Relaxed structures: Ti3Cu2Al4

Films of Ti3Cu2Al4 with (001) faces were cut to different thicknesses. Each has the bulk's composition, and bare surfaces. Indices refer to the conventional cell of the ordered crystal (C2/m). On the hexagonal axes of the simpler crystal in which Al and Cu aren't told apart, (001) is of the type {10-11}. The in-plane lattice was held at the bulk's, and all atoms relaxed.

The (001) surface of Ti3Cu2Al4 (C2/m), 6.8 Å film, relaxed in r2SCAN:
9
Lattice="5.1228 0.0013 0 -1.7622 3.8652 0 0 0 18.4204" pbc="T T F"
Al 0.735 2.67 6.62
Ti 3.187 1.453 7.012
Cu 0.753 0.343 7.368
Al 2.351 3.406 8.826
Ti -0.309 2.194 9.21
Al 2.154 0.982 9.594
Cu 0.392 0.179 11.053
Ti 1.318 2.935 11.409
Al 3.77 1.719 11.8

The (001) surface of Ti3Cu2Al4 (C2/m), 6.8 Å film, relaxed in PBEsol:
9
Lattice="5.1039 0 0 -1.7567 3.8531 0 0 0 18.4204" pbc="T T F"
Al 0.75 2.669 6.634
Ti 3.2 1.459 7.032
Cu 0.747 0.341 7.364
Al 2.353 3.4 8.846
Ti -0.308 2.186 9.21
Al 2.134 0.973 9.575
Cu 0.393 0.179 11.057
Ti 1.288 2.914 11.389
Al 3.738 1.704 11.786

The (001) surface of Ti3Cu2Al4 (C2/m), 20.3 Å film, relaxed in r2SCAN:
27
Lattice="5.1228 0.0013 0 -1.7622 3.8652 0 0 0 31.9608" pbc="T T F"
Al 0.732 2.668 6.619
Ti 3.214 1.465 6.994
Cu 0.75 0.342 7.318
Al 2.346 3.404 8.79
Ti -0.374 2.164 9.201
Al 2.155 0.982 9.548
Cu 0.49 0.223 11.079
Ti 1.381 2.964 11.407
Al 3.982 1.815 11.907
Al 1.982 0.904 13.264
Ti 2.818 3.619 13.749
Cu 0.347 2.493 14.08
Al 3.793 1.73 15.602
Ti 1.145 0.522 15.98
Al 1.857 3.181 16.359
Cu 0.18 2.416 17.88
Ti 2.832 1.291 18.211
Al 0.307 0.14 18.696
Al 1.668 3.095 20.054
Ti -0.854 1.945 20.554
Cu 1.799 0.82 20.882
Al 0.135 0.061 22.413
Ti 0.901 2.745 22.76
Al 3.304 1.506 23.171
Cu 1.539 0.702 24.643
Ti 2.436 3.445 24.966
Al -0.205 2.241 25.341

The (001) surface of Ti3Cu2Al4 (C2/m), 20.3 Å film, relaxed in PBEsol:
27
Lattice="5.1039 0 0 -1.7567 3.8531 0 0 0 31.9608" pbc="T T F"
Al 0.755 2.671 6.668
Ti 3.231 1.473 7.05
Cu 0.759 0.346 7.354
Al 2.361 3.404 8.841
Ti -0.36 2.163 9.233
Al 2.154 0.982 9.576
Cu 0.493 0.225 11.102
Ti 1.385 2.958 11.431
Al 3.98 1.814 11.935
Al 1.973 0.9 13.272
Ti 2.809 3.608 13.761
Cu 0.355 2.489 14.094
Al 3.786 1.726 15.609
Ti 1.14 0.52 15.98
Al 1.841 3.167 16.352
Cu 0.169 2.404 17.866
Ti 2.819 1.285 18.2
Al 0.307 0.14 18.689
Al 1.648 3.078 20.026
Ti -0.861 1.934 20.53
Cu 1.788 0.815 20.859
Al 0.127 0.058 22.385
Ti 0.884 2.73 22.728
Al 3.267 1.489 23.12
Cu 1.522 0.694 24.606
Ti 2.397 3.42 24.911
Al -0.231 2.222 25.293
